Relaxed structures: Sc2InAl2N5

One point defect at a time was put into Sc2InAl2N5: N vacancy (next to 4 Al and 2 Sc); Al vacancy (site 2 of 2); Sc vacancy (site 2 of 2). The perfect cell has 50 atoms. Its lattice was held, and the atoms relaxed.

Sc2InAl2N5 (Imm2), relaxed in r2SCAN:
{"group": "Imm2", "cell": {"a": 3.062, "b": 4.432, "c": 15.386}, "sites": [["Al", "2a", 0, 0, 0.2042], ["Al", "2a", 0, 0, 0.7985], ["In", "2a", 0, 0, 0.6036], ["N", "2b", 0, 0.5, 0.2131], ["N", "2b", 0, 0.5, 0.3942], ["N", "2b", 0, 0.5, 0.6096], ["N", "2b", 0, 0.5, 0.7914], ["N", "2b", 0, 0.5, 0.9941], ["Sc", "2a", 0, 0, 0.3926], ["Sc", "2a", 0, 0, 0.9988]]}

Sc2InAl2N5 (Imm2), relaxed in r2SCAN+D3(BJ)-ATM:
{"group": "Imm2", "cell": {"a": 3.055, "b": 4.42, "c": 15.352}, "sites": [["Al", "2a", 0, 0, 0.2041], ["Al", "2a", 0, 0, 0.7985], ["In", "2a", 0, 0, 0.6036], ["N", "2b", 0, 0.5, 0.2131], ["N", "2b", 0, 0.5, 0.3942], ["N", "2b", 0, 0.5, 0.6096], ["N", "2b", 0, 0.5, 0.7913], ["N", "2b", 0, 0.5, 0.9941], ["Sc", "2a", 0, 0, 0.3926], ["Sc", "2a", 0, 0, 0.9989]]}

A neutral N vacancy (next to 4 Al and 2 Sc) in Sc2InAl2N5 (Imm2), 50-atom cell, relaxed in r2SCAN:
49
Lattice="6.1233 -4.4321 0 4.5925 2.2161 -7.693 4.5925 2.2161 7.693" pbc="T T T"
Sc 4.592 2.212 -7.662
N 7.656 -0.003 -7.612
Sc 6.123 0 -6.07
Sc 9.18 -0.005 -6.066
N 9.185 -2.216 -6.046
N 6.119 2.213 -6.041
Al 10.73 -2.178 -4.606
Al 7.662 2.101 -4.591
N 4.589 -0.03 -4.471
N 7.658 0.03 -4.471
N 10.714 -0.026 -4.482
N 9.185 -2.216 -3.275
N 6.124 2.235 -3.278
Al 9.177 -0.089 -3.136
Al 6.123 0 -3.137
Al 12.177 0.018 -3.092
Al 3.069 0.089 -3.136
N 4.59 0.003 -1.704
N 7.657 -0.003 -1.704
N 10.699 -0.008 -1.694
In 7.647 -2.21 -1.575
In 4.6 2.21 -1.575
In 7.662 2.218 -1.61
Sc 3.064 0.004 0.039
Sc 6.123 0 0.021
Sc 9.183 -0.004 0.039
Sc 12.247 0.004 0.031
N 6.124 -2.219 0.091
N 9.185 -2.216 0.108
N 6.122 2.219 0.091
N 9.183 2.219 0.081
Sc 7.626 -2.213 1.621
Sc 4.621 2.213 1.621
Sc 7.659 2.221 1.627
N 4.597 -0.003 1.654
N 7.65 0.003 1.654
N 10.72 0.003 1.652
Al 6.123 0 3.094
Al 12.232 -0.038 3.087
Al 9.177 0.115 3.102
N 6.125 2.242 3.211
N 7.65 -0.093 4.406
N 10.715 -0.019 4.415
N 4.596 0.093 4.406
Al 4.662 2.198 4.601
N 9.185 -2.216 5.923
N 6.14 2.224 5.999
In 6.123 0 6.098
In 9.177 -0.002 6.083

A neutral N vacancy (next to 4 Al and 2 Sc) in Sc2InAl2N5 (Imm2), 50-atom cell, relaxed in PBEsol:
49
Lattice="6.118 -4.4133 0 4.5885 2.2067 -7.6691 4.5885 2.2067 7.6691" pbc="T T T"
N 7.651 -0.003 -7.574
Sc 4.589 2.202 -7.638
Sc 6.118 0 -6.055
N 9.177 -2.207 -6.039
Sc 9.174 -0.005 -6.048
N 6.115 2.204 -6.033
Al 10.714 -2.188 -4.599
Al 7.653 2.095 -4.589
N 4.587 -0.016 -4.466
N 7.649 0.016 -4.466
N 10.71 -0.011 -4.477
N 9.177 -2.207 -3.267
N 6.12 2.232 -3.269
Al 9.174 -0.053 -3.125
Al 6.118 0 -3.124
Al 12.173 0.008 -3.088
Al 3.062 0.053 -3.125
N 4.588 0.001 -1.69
N 7.648 -0.001 -1.69
N 10.694 -0.006 -1.681
In 7.646 -2.201 -1.568
In 4.59 2.201 -1.568
In 7.653 2.209 -1.592
Sc 3.062 0.005 0.04
Sc 6.118 0 0.02
Sc 9.175 -0.005 0.04
Sc 12.236 0.005 0.031
N 6.122 -2.21 0.106
N 9.177 -2.207 0.123
N 6.114 2.21 0.106
N 9.174 2.209 0.095
Sc 7.614 -2.205 1.61
N 4.589 -0.002 1.638
N 7.647 0.002 1.638
N 10.709 0.003 1.636
Sc 4.622 2.205 1.61
Sc 7.651 2.211 1.621
Al 6.118 0 3.073
Al 12.228 -0.018 3.07
Al 9.172 0.111 3.08
N 6.115 2.218 3.192
N 7.647 -0.06 4.395
N 10.705 -0.025 4.4
N 4.589 0.06 4.395
Al 4.651 2.199 4.582
N 9.177 -2.207 5.91
N 6.131 2.212 5.988
In 6.118 0 6.091
In 9.172 -0.003 6.078

A neutral N vacancy (next to 4 Al and 2 Sc) in Sc2InAl2N5 (Imm2), 50-atom cell, relaxed in r2SCAN+D3(BJ)-ATM:
49
Lattice="6.1094 -4.4201 0 4.582 2.21 -7.6758 4.582 2.21 7.6758" pbc="T T T"
N 7.639 -0.003 -7.595
Sc 4.582 2.206 -7.646
Sc 6.109 0 -6.056
Sc 9.16 -0.005 -6.052
N 9.164 -2.21 -6.032
N 6.106 2.207 -6.027
Al 10.704 -2.178 -4.596
Al 7.644 2.096 -4.582
N 4.579 -0.026 -4.462
N 7.64 0.026 -4.462
N 10.691 -0.021 -4.472
N 9.164 -2.21 -3.267
N 6.11 2.231 -3.271
Al 9.158 -0.08 -3.129
Al 6.109 0 -3.129
Al 12.152 0.016 -3.087
Al 3.061 0.08 -3.129
N 4.58 0.003 -1.7
N 7.639 -0.003 -1.7
N 10.675 -0.007 -1.69
In 7.631 -2.204 -1.573
In 4.588 2.204 -1.573
In 7.644 2.212 -1.604
Sc 3.057 0.004 0.038
Sc 6.109 0 0.021
Sc 9.162 -0.004 0.038
Sc 12.219 0.004 0.03
N 6.111 -2.213 0.091
N 9.164 -2.21 0.108
N 6.108 2.213 0.091
N 9.162 2.213 0.081
Sc 7.609 -2.208 1.619
N 10.695 0.003 1.649
Sc 4.609 2.208 1.619
Sc 7.64 2.215 1.624
N 4.585 -0.003 1.65
N 7.633 0.003 1.65
Al 6.109 0 3.085
Al 12.206 -0.032 3.08
Al 9.157 0.114 3.093
N 6.11 2.231 3.204
N 7.634 -0.085 4.397
N 10.69 -0.021 4.405
N 4.584 0.085 4.397
Al 4.649 2.194 4.589
N 9.164 -2.21 5.908
N 6.126 2.217 5.986
In 6.109 0 6.086
In 9.157 -0.002 6.072

A neutral Al vacancy (site 2 of 2) in Sc2InAl2N5 (Imm2), 50-atom cell, spin-polarized, relaxed in r2SCAN:
49
Lattice="6.1233 -4.4321 0 4.5925 2.2161 -7.693 4.5925 2.2161 7.693" pbc="T T T"
Sc 10.724 -2.203 -7.644
N 7.67 0.015 -7.629
N 9.202 -2.207 -6.062
Sc 9.185 0 -6.058
N 6.123 2.216 -6.077
Sc 6.104 -0.057 -5.998
Al 4.595 2.212 -4.614
N 7.651 0.023 -4.494
N 10.719 -0.023 -4.494
N 4.585 0.202 -4.46
N 9.158 -2.163 -3.255
Al 6.104 0.027 -3.154
N 6.123 2.216 -3.247
Al 9.185 0 -3.135
N 4.567 -0.006 -1.716
N 7.644 -0.001 -1.699
N 10.726 0.001 -1.699
In 10.717 -2.211 -1.588
In 7.653 2.211 -1.588
In 7.694 -2.203 -1.53
In 10.676 2.203 -1.53
Sc 3.054 -0.013 0.049
Sc 6.091 0.005 -0.007
Sc 12.278 -0.005 -0.007
N 6.107 -2.231 0.064
N 9.192 -2.204 0.109
Sc 9.185 0 0.122
N 6.123 2.216 0.075
N 9.178 2.204 0.109
N 7.518 -0.005 1.532
N 10.852 0.005 1.532
N 4.575 -0.009 1.631
Sc 7.673 -2.16 1.695
Sc 10.706 -2.157 1.689
Sc 7.664 2.157 1.689
Al 3.059 0.004 3.079
Al 6.116 -0.006 3.059
Al 12.254 0.006 3.059
N 9.192 -2.418 3.233
N 6.123 2.216 3.21
N 4.62 -0.053 4.439
Al 7.673 -2.243 4.539
Al 10.707 -2.202 4.544
N 7.521 0.009 4.465
N 10.849 -0.009 4.465
Al 7.663 2.202 4.544
N 9.211 -2.21 5.977
In 9.185 0 5.989
N 6.123 2.216 6.002

A neutral Al vacancy (site 2 of 2) in Sc2InAl2N5 (Imm2), 50-atom cell, spin-polarized, relaxed in PBEsol (doubtful):
49
Lattice="6.118 -4.4133 0 4.5885 2.2067 -7.6691 4.5885 2.2067 7.6691" pbc="T T T"
Sc 10.716 -2.192 -7.62
N 7.663 0.013 -7.573
N 9.195 -2.201 -6.056
N 6.118 2.207 -6.064
Sc 6.101 -0.06 -5.99
Sc 9.177 0 -6.037
Al 7.645 -2.192 -4.611
Al 4.59 2.198 -4.596
N 7.635 -0.012 -4.489
N 10.719 0.012 -4.489
N 4.584 0.184 -4.456
N 9.187 -2.111 -3.262
N 6.118 2.207 -3.254
N 6.254 -2.216 -3.18
Al 6.097 -0.059 -3.149
Al 9.177 0 -3.122
N 4.564 -0.009 -1.703
N 7.639 0.002 -1.68
N 10.715 -0.002 -1.68
In 4.593 2.207 -1.596
In 7.643 2.206 -1.596
In 7.689 -2.199 -1.54
In 10.665 2.199 -1.54
Sc 3.05 -0.015 0.05
Sc 6.09 0.003 -0.008
Sc 12.264 -0.003 -0.008
N 6.102 -2.22 0.096
N 9.186 -2.201 0.117
Sc 9.177 0 0.109
N 6.118 2.207 0.087
N 9.168 2.201 0.117
N 7.522 0.001 1.512
N 10.832 -0.001 1.512
N 4.571 -0.005 1.613
Sc 10.695 -2.154 1.678
Sc 7.665 -2.147 1.679
Sc 7.659 2.154 1.678
Al 3.057 0.008 3.073
Al 6.12 -0.015 3.058
N 9.182 -2.39 3.213
N 6.118 2.207 3.201
N 4.578 -0.095 4.407
Al 7.668 -2.147 4.52
Al 10.693 -2.111 4.526
N 7.511 0.009 4.489
Al 7.661 2.111 4.526
N 9.201 -2.198 5.966
In 9.177 0 5.987
N 6.118 2.207 5.994

A neutral Al vacancy (site 2 of 2) in Sc2InAl2N5 (Imm2), 50-atom cell, spin-polarized, relaxed in r2SCAN+D3(BJ)-ATM:
49
Lattice="6.1094 -4.4201 0 4.582 2.21 -7.6758 4.582 2.21 7.6758" pbc="T T T"
Sc 10.699 -2.197 -7.628
N 7.653 0.015 -7.612
N 6.109 2.21 -6.062
N 9.181 -2.203 -6.049
Sc 6.09 -0.056 -5.984
Sc 9.164 0 -6.044
Al 4.587 2.209 -4.604
Al 7.632 2.211 -4.604
N 7.636 0.025 -4.483
N 10.693 -0.025 -4.483
N 4.575 0.197 -4.45
N 9.137 -2.165 -3.247
N 6.109 2.21 -3.241
Al 6.091 0.016 -3.148
Al 9.164 0 -3.128
N 4.555 -0.006 -1.711
N 7.629 -0.001 -1.695
N 10.699 0.001 -1.695
In 10.694 -2.204 -1.585
In 7.634 2.204 -1.585
In 7.675 -2.198 -1.527
In 10.653 2.198 -1.527
Sc 3.047 -0.013 0.048
Sc 6.077 0.005 -0.007
Sc 12.251 -0.005 -0.007
N 6.093 -2.225 0.064
N 9.171 -2.198 0.109
Sc 9.164 0 0.12
N 6.109 2.21 0.076
N 9.157 2.198 0.109
N 7.503 -0.005 1.531
N 10.826 0.005 1.531
N 4.565 -0.007 1.627
Sc 7.656 -2.154 1.691
Sc 10.68 -2.152 1.686
Sc 7.648 2.152 1.686
Al 6.102 -0.003 3.051
Al 12.226 0.003 3.051
N 9.171 -2.407 3.226
N 6.109 2.21 3.204
N 4.609 -0.045 4.429
Al 7.655 -2.226 4.528
Al 10.683 -2.206 4.535
N 7.506 -0.003 4.453
N 10.822 0.003 4.453
Al 7.646 2.206 4.535
N 9.191 -2.204 5.965
In 9.164 0 5.975
N 6.109 2.21 5.988

A neutral Sc vacancy (site 2 of 2) in Sc2InAl2N5 (Imm2), 50-atom cell, relaxed in r2SCAN:
49
Lattice="6.1233 -4.4321 0 4.5925 2.2161 -7.693 4.5925 2.2161 7.693" pbc="T T T"
N 7.654 0 -7.598
N 9.166 -2.243 -6.059
N 6.143 2.243 -6.059
Sc 6.129 0.014 -6.016
Sc 9.18 -0.014 -6.016
Al 4.592 2.216 -4.585
N 10.694 -0.108 -4.469
N 7.654 0 -4.461
N 4.614 0.108 -4.469
N 9.178 -2.207 -3.262
N 6.13 2.207 -3.262
Al 9.168 -0.145 -3.149
Al 3.114 0.004 -3.127
Al 12.194 -0.004 -3.127
Al 6.14 0.145 -3.149
N 4.616 -0.004 -1.691
N 7.654 0 -1.715
N 10.692 0.004 -1.691
In 7.611 -2.223 -1.628
In 7.697 2.223 -1.628
In 4.592 2.216 -1.507
N 9.09 -2.206 0
N 6.218 2.206 0
N 6.105 -2.226 0.083
Sc 12.208 -0.053 0.079
Sc 6.095 0.041 0.068
Sc 9.214 -0.041 0.068
Sc 3.1 0.053 0.079
N 9.203 2.226 0.083
N 7.654 0 1.644
Sc 7.688 -2.214 1.651
N 4.61 -0.065 1.652
N 10.698 0.065 1.652
Sc 7.62 2.214 1.651
Al 12.183 -0.166 3.049
Al 3.125 0.166 3.049
Al 9.23 -0.197 3.055
Al 6.078 0.197 3.055
N 9.095 -2.218 3.258
N 6.213 2.218 3.258
N 10.707 -0.144 4.399
N 7.654 0 4.407
N 4.601 0.144 4.399
Al 4.592 2.216 4.421
N 9.147 -2.21 6.046
N 6.161 2.21 6.046
In 6.135 0.001 6.094
In 9.173 -0.001 6.094
Sc 4.592 2.216 7.677

A neutral Sc vacancy (site 2 of 2) in Sc2InAl2N5 (Imm2), 50-atom cell, relaxed in PBEsol:
49
Lattice="6.118 -4.4133 0 4.5885 2.2067 -7.6691 4.5885 2.2067 7.6691" pbc="T T T"
N 7.648 0 -7.561
N 9.164 -2.231 -6.051
N 6.131 2.231 -6.051
Sc 6.12 0.017 -6.005
Sc 9.175 -0.017 -6.005
Al 4.589 2.207 -4.578
N 10.692 -0.072 -4.466
N 7.648 0 -4.462
N 4.603 0.072 -4.466
N 9.176 -2.193 -3.26
N 6.119 2.193 -3.26
Al 9.165 -0.083 -3.137
Al 6.13 0.083 -3.137
N 4.606 -0.008 -1.675
N 7.648 0 -1.699
N 10.689 0.008 -1.675
In 7.616 -2.211 -1.613
In 7.679 2.211 -1.613
In 4.589 2.207 -1.501
N 9.088 -2.198 0.018
N 6.207 2.198 0.018
N 6.105 -2.218 0.099
Sc 12.195 -0.052 0.078
Sc 6.09 0.039 0.065
Sc 9.205 -0.039 0.065
Sc 3.101 0.052 0.078
N 9.19 2.218 0.099
Sc 7.691 -2.202 1.646
N 4.602 -0.068 1.629
N 7.648 0 1.627
N 10.693 0.068 1.629
Sc 7.604 2.202 1.646
Al 9.219 -0.152 3.038
Al 12.184 -0.136 3.034
Al 3.111 0.136 3.034
Al 6.076 0.152 3.038
N 9.102 -2.206 3.244
N 6.194 2.206 3.244
N 10.701 -0.081 4.389
N 7.648 0 4.396
N 4.594 0.081 4.389
Al 4.589 2.207 4.417
Al 7.604 -2.204 4.554
Al 7.692 2.204 4.554
N 9.152 -2.201 6.02
N 6.144 2.201 6.02
In 6.129 0.003 6.091
In 9.166 -0.003 6.091
Sc 4.589 2.207 7.657

A neutral Sc vacancy (site 2 of 2) in Sc2InAl2N5 (Imm2), 50-atom cell, relaxed in r2SCAN+D3(BJ)-ATM:
49
Lattice="6.1094 -4.4201 0 4.582 2.21 -7.6758 4.582 2.21 7.6758" pbc="T T T"
N 7.637 0 -7.581
N 9.147 -2.236 -6.046
Sc 6.114 0.014 -6.003
Sc 9.16 -0.014 -6.003
N 6.127 2.236 -6.046
Al 4.582 2.21 -4.576
N 10.672 -0.098 -4.46
N 7.637 0 -4.453
N 4.601 0.098 -4.46
N 9.158 -2.196 -3.257
N 6.115 2.196 -3.257
Al 9.149 -0.128 -3.141
Al 3.104 0 -3.12
Al 6.124 0.128 -3.141
N 4.603 -0.005 -1.686
N 7.637 0 -1.708
N 10.67 0.005 -1.686
In 7.597 -2.216 -1.623
In 7.676 2.216 -1.623
In 4.582 2.21 -1.508
N 9.073 -2.201 0.003
N 6.201 2.201 0.003
N 6.093 -2.219 0.084
Sc 12.179 -0.053 0.078
Sc 6.081 0.041 0.067
Sc 9.193 -0.041 0.067
Sc 3.094 0.053 0.078
N 9.18 2.219 0.084
Sc 7.674 -2.207 1.649
N 4.598 -0.063 1.647
N 7.637 0 1.641
N 10.675 0.063 1.647
Sc 7.599 2.207 1.649
Al 9.209 -0.186 3.047
Al 12.158 -0.16 3.042
Al 3.116 0.16 3.042
Al 6.065 0.186 3.047
N 9.08 -2.212 3.25
N 6.194 2.212 3.25
N 10.683 -0.125 4.391
N 7.637 0 4.398
N 4.59 0.125 4.391
Al 4.582 2.21 4.414
Al 7.588 -2.21 4.556
N 9.13 -2.204 6.028
N 6.144 2.204 6.028
In 6.121 0.001 6.083
In 9.153 -0.001 6.083
Sc 4.582 2.21 7.661
